Relaxed structures: LaOCl

In LaOCl, a fraction x of the La atoms was replaced by Lu. Every composition used one cell of 12 atoms with 4 of these sites, and the atoms and the lattice relaxed.

LaOCl (P4/nmm), relaxed in RPBE (SIESTA):
{"group": "P4/nmm", "origin": 2, "cell": {"a": 4.178, "c": 7.086}, "sites": [["Cl", "2c", 0.25, 0.25, 0.3677], ["La", "2c", 0.25, 0.25, 0.8279], ["O", "2a", 0.25, 0.75, 0]]}

LaLuO2Cl2 (Imma), unstable to distortion according to a learned potential, relaxed in RPBE (SIESTA):
{"group": "Imma", "cell": {"a": 5.674, "b": 5.703, "c": 14.355}, "sites": [["Cl", "4e", 0, 0.25, 0.0698], ["Cl", "4e", 0, 0.25, 0.5681], ["La", "4e", 0, 0.25, 0.3408], ["Lu", "4e", 0, 0.25, 0.8213], ["O", "8g", 0.25, 0.01, 0.75]]}

LuOCl (P4/nmm), relaxed in PBE (VASP):
{"group": "P4/nmm", "origin": 2, "cell": {"a": 3.738, "c": 8.267}, "sites": [["Cl", "2c", 0.25, 0.25, 0.3187], ["Lu", "2c", 0.25, 0.25, 0.8619], ["O", "2a", 0.25, 0.75, 0]]}

LuOCl (P4/nmm), relaxed in RPBE (SIESTA):
{"group": "P4/nmm", "origin": 2, "cell": {"a": 3.778, "c": 8.542}, "sites": [["Cl", "2c", 0.25, 0.25, 0.3115], ["Lu", "2c", 0.25, 0.25, 0.8661], ["O", "2a", 0.25, 0.75, 0]]}
